Relaxed structures: CaCO3

Hydrostatic pressure was applied to CaCO3. The atoms and the lattice relaxed at each pressure.

CaCO3 (R-3c), relaxed in MS0 (VASP):
{"group": "R-3c", "cell": {"a": 5.033, "c": 17.098}, "sites": [["C", "6a", 0, 0, 0.25], ["Ca", "6b", 0, 0, 0], ["O", "18e", 0, 0.2565, 0.25]]}

CaCO3 (R-3c), at 4 GPa, relaxed in HSE06 (VASP):
{"group": "R-3c", "cell": {"a": 4.976, "c": 16.607}, "sites": [["C", "6a", 0, 0, 0.25], ["Ca", "6b", 0, 0, 0], ["O", "18e", 0, 0.2575, 0.25]]}

CaCO3 (R-3c), at 4 GPa, relaxed in r2SCAN (VASP):
{"group": "R-3c", "cell": {"a": 4.986, "c": 16.432}, "sites": [["C", "6a", 0, 0, 0.25], ["Ca", "6b", 0, 0, 0], ["O", "18e", 0, 0.2583, 0.25]]}

CaCO3 (R-3c), at 4 GPa, relaxed in MS0 (VASP):
{"group": "R-3c", "cell": {"a": 4.998, "c": 16.553}, "sites": [["C", "6a", 0, 0, 0.25], ["Ca", "6b", 0, 0, 0], ["O", "18e", 0, 0.2576, 0.75]]}

CaCO3 (R-3c), at 4 GPa, relaxed in LDA (SIESTA):
{"group": "R-3c", "cell": {"a": 4.925, "c": 15.913}, "sites": [["C", "6a", 0, 0, 0.25], ["Ca", "6b", 0, 0, 0], ["O", "18e", 0, 0.2621, 0.25]]}

CaCO3 (R-3c), at 8 GPa, relaxed in HSE06 (VASP):
{"group": "R-3c", "cell": {"a": 4.949, "c": 16.138}, "sites": [["C", "6a", 0, 0, 0.25], ["Ca", "6b", 0, 0, 0], ["O", "18e", 0, 0.2583, 0.75]]}

CaCO3 (R-3c), at 8 GPa, relaxed in PBEsol (Quantum ESPRESSO):
{"group": "R-3c", "cell": {"a": 4.936, "c": 15.85}, "sites": [["C", "6a", 0, 0, 0.25], ["Ca", "6b", 0, 0, 0], ["O", "18e", 0, 0.2603, 0.75]]}

CaCO3 (R-3c), at 8 GPa, relaxed in r2SCAN (VASP):
{"group": "R-3c", "cell": {"a": 4.964, "c": 15.948}, "sites": [["C", "6a", 0, 0, 0.25], ["Ca", "6b", 0, 0, 0], ["O", "18e", 0, 0.2588, 0.75]]}

CaCO3 (R-3c), at 8 GPa, relaxed in MS0 (VASP):
{"group": "R-3c", "cell": {"a": 4.972, "c": 16.087}, "sites": [["C", "6a", 0, 0, 0.25], ["Ca", "6b", 0, 0, 0], ["O", "18e", 0, 0.2582, 0.75]]}

CaCO3 (R-3c), at 8 GPa, relaxed in LDA (SIESTA):
{"group": "R-3c", "cell": {"a": 4.915, "c": 15.397}, "sites": [["C", "6a", 0, 0, 0.25], ["Ca", "6b", 0, 0, 0], ["O", "18e", 0, 0.2619, 0.75]]}

CaCO3 (R-3c), at 16 GPa, relaxed in HSE06 (VASP):
{"group": "R-3c", "cell": {"a": 4.924, "c": 15.252}, "sites": [["C", "6a", 0, 0, 0.25], ["Ca", "6b", 0, 0, 0], ["O", "18e", 0, 0.2585, 0.25]]}

CaCO3 (R-3c), at 16 GPa, relaxed in PBEsol (Quantum ESPRESSO):
{"group": "R-3c", "cell": {"a": 4.921, "c": 14.917}, "sites": [["C", "6a", 0, 0, 0.25], ["Ca", "6b", 0, 0, 0], ["O", "18e", 0, 0.2599, 0.75]]}

CaCO3 (R-3c), at 16 GPa, relaxed in r2SCAN (VASP):
{"group": "R-3c", "cell": {"a": 4.947, "c": 15.038}, "sites": [["C", "6a", 0, 0, 0.25], ["Ca", "6b", 0, 0, 0], ["O", "18e", 0, 0.2584, 0.25]]}

CaCO3 (R-3c), at 16 GPa, relaxed in MS0 (VASP):
{"group": "R-3c", "cell": {"a": 4.953, "c": 15.183}, "sites": [["C", "6a", 0, 0, 0.25], ["Ca", "6b", 0, 0, 0], ["O", "18e", 0, 0.258, 0.25]]}

CaCO3 (R-3c), at 16 GPa, relaxed in LDA (SIESTA):
{"group": "R-3c", "cell": {"a": 4.929, "c": 14.33}, "sites": [["C", "6a", 0, 0, 0.25], ["Ca", "6b", 0, 0, 0], ["O", "18e", 0, 0.26, 0.75]]}
